Cubic Na2YAuF6 from first principles

Na2YAuF6 was derived from K2YAuCl6 (Fm-3m) by replacing K by Rb, then replacing Rb by Na, then replacing Cl by F.

Method
GPAW relaxed the cell in PBE, with GPAW's PBE PAW data sets, plane waves to 600 eV, Gaussian smearing of 0.02 eV. That geometry also served for the hybrid HSE06 (VASP) and PBEsol+SOC (VASP).

Computing times, on virtual CPUs of a shared server
Method | k-points | One run
PBE (GPAW) | 4×4×4 | 61 s on 2 CPUs
PBEsol+SOC (VASP) | 4×4×4 | not given
r2SCAN (Quantum ESPRESSO) | 4×4×4 | not given
HSE06 (VASP) | 2×2×2 | not given
One run is the wall time to compute the 10-atom cell from scratch, at fixed geometry with those k-points, plus any analysis of its bands, orbitals and charges, which differs between methods.

A machine-learned potential finds that this structure, once disturbed, distorts and gains at least 247 meV per atom. In PBE, the valence edge lies off the points of symmetry and was only roughly located, which at times puts the hole mass 10% or more off.

Structure
The crystal is cubic (Fm-3m). Its primitive cell in POSCAR format:
Na2YAuF6
1.0
0 4.6054 4.6054
4.6054 0 4.6054
4.6054 4.6054 0
F Na Y Au
6 2 1 1
Direct
0.7667 0.2333 0.2333
0.2333 0.2333 0.7667
0.2333 0.7667 0.7667
0.2333 0.7667 0.2333
0.7667 0.2333 0.7667
0.7667 0.7667 0.2333
0.75 0.75 0.75
0.25 0.25 0.25
0 0 0
0.5 0.5 0.5

Stability
At 0 K, PBE finds it unstable, with imaginary vibration at the zone centre (down to 126i cm⁻¹).

Properties
Property | Method and value
Band gap (eV) | PBE gives 0.81, HSE06 gives 2.50, PBEsol+SOC gives 0.52
Formation energy (eV/atom) | PBE gives −2.529
Volume per atom (Å³) | PBE gives 19.54
Harmonic-mean electron mass (m_e) | PBE gives 0.620, PBEsol+SOC gives 0.615
Harmonic-mean hole mass (m_e) | PBE gives 2.26
Highest TO phonon at Γ (cm⁻¹) | PBE gives 516

In PBE the gap is indirect; the valence edge is mainly Au d; the conduction edge is mainly Au s and Na s.